Ag2NiGeO4 (Pmm2)

The starting structure is that of LiMnO2 (Pmmn), with Mn replaced by equal parts of Ni and Ge and Li replaced by Ag in one ordered arrangement.

Method
VASP relaxed the cell in PBEsol, with PBE PAW potentials (O, Ni, Ge_d, Ag), a 520 eV cutoff, Gaussian smearing of 0.1 eV. That geometry also served for PBE+U (GPAW; U = 6.2 eV on Ni 3d). A copy was also relaxed with the machine-learned potential PET-OMat-S.

Computing times, on virtual CPUs of a shared server
Method | k-points | One run
PBEsol (VASP) | 14×10×5 | not given
PBE+U (GPAW) | 14×10×5 | 7.4 min on 8 CPUs
PET-OMat-S | n/a | under 1 s on 1 CPU
One run is the wall time to compute the 8-atom cell from scratch, at fixed geometry with those k-points, plus any analysis of its bands, orbitals and charges, which differs between methods.

PBEsol often misses the gap of magnetic compounds like this one. Bulk Ag2NiGeO4 was computed with parallel spins. At its relaxed geometry under PBEsol, one antiparallel start ends within 15 meV per magnetic atom, so the true order is left open. The k-mesh alone can make changes of about 3% in the density of states, so its trend here is hardly resolved.

Properties
Property | Method and value
Formation energy (eV/atom) | PBEsol gives −0.867
Spin moment per atom (μB) | PBEsol gives 0.08, PBE+U gives 0.17
Volume per atom (Å³) | PBEsol gives 11.69, PET-OMat-S gives 11.95
Bulk modulus (GPa) | PET-OMat-S gives 114

It has no band gap in PBEsol, and the states at the Fermi level are mainly Ni d and O p.

Stability
At 0 K, PET-OMat-S finds no imaginary vibration in a supercell of 64 atoms.

Structure
The crystal is orthorhombic, Pmm2 (No. 25), with a = 2.846 Å, b = 3.763 Å, c = 8.729 Å. Its sites are O 1c (1/2, 0, 0.236), 1b (0, 1/2, 0.052), 1c (1/2, 0, 0.940), 1b (0, 1/2, 0.751); Ni 1d (1/2, 1/2, 0.891); Ge 1a (0, 0, 0.100); Ag 1d (1/2, 1/2, 0.425), 1a (0, 0, 0.604).